Relaxed structures: NbW3S7Se

Hydrostatic pressure was applied to NbW3S7Se. The atoms and the lattice relaxed at each pressure.

NbW3S7Se (P3m1), at 1 GPa, relaxed in rev-vdW-DF2 (VASP):
{"group": "P3m1", "cell": {"a": 3.21, "c": 24.473}, "sites": [["Nb", "1b", "1/3", "2/3", 0.6308], ["S", "1a", 0, 0, 0.0602], ["S", "1a", 0, 0, 0.1878], ["S", "1a", 0, 0, 0.6954], ["S", "1b", "1/3", "2/3", 0.3077], ["S", "1b", "1/3", "2/3", 0.4353], ["S", "1b", "1/3", "2/3", 0.8128], ["S", "1b", "1/3", "2/3", 0.9404], ["Se", "1a", 0, 0, 0.5577], ["W", "1a", 0, 0, 0.3714], ["W", "1a", 0, 0, 0.8766], ["W", "1b", "1/3", "2/3", 0.124]]}

NbW3S7Se (P3m1), at 2 GPa, relaxed in rev-vdW-DF2 (VASP):
{"group": "P3m1", "cell": {"a": 3.201, "c": 24.201}, "sites": [["Nb", "1b", "1/3", "2/3", 0.6306], ["S", "1a", 0, 0, 0.0595], ["S", "1a", 0, 0, 0.1886], ["S", "1a", 0, 0, 0.696], ["S", "1b", "1/3", "2/3", 0.3068], ["S", "1b", "1/3", "2/3", 0.436], ["S", "1b", "1/3", "2/3", 0.8122], ["S", "1b", "1/3", "2/3", 0.9413], ["Se", "1a", 0, 0, 0.5568], ["W", "1a", 0, 0, 0.3714], ["W", "1a", 0, 0, 0.8768], ["W", "1b", "1/3", "2/3", 0.124]]}

NbW3S7Se (P3m1), at 4 GPa, relaxed in rev-vdW-DF2 (VASP):
{"group": "P3m1", "cell": {"a": 3.184, "c": 23.798}, "sites": [["Nb", "1b", "1/3", "2/3", 0.6305], ["S", "1a", 0, 0, 0.0584], ["S", "1a", 0, 0, 0.1898], ["S", "1a", 0, 0, 0.6972], ["S", "1b", "1/3", "2/3", 0.3056], ["S", "1b", "1/3", "2/3", 0.4371], ["S", "1b", "1/3", "2/3", 0.8112], ["S", "1b", "1/3", "2/3", 0.9426], ["Se", "1a", 0, 0, 0.5554], ["W", "1a", 0, 0, 0.3713], ["W", "1a", 0, 0, 0.8769], ["W", "1b", "1/3", "2/3", 0.1241]]}
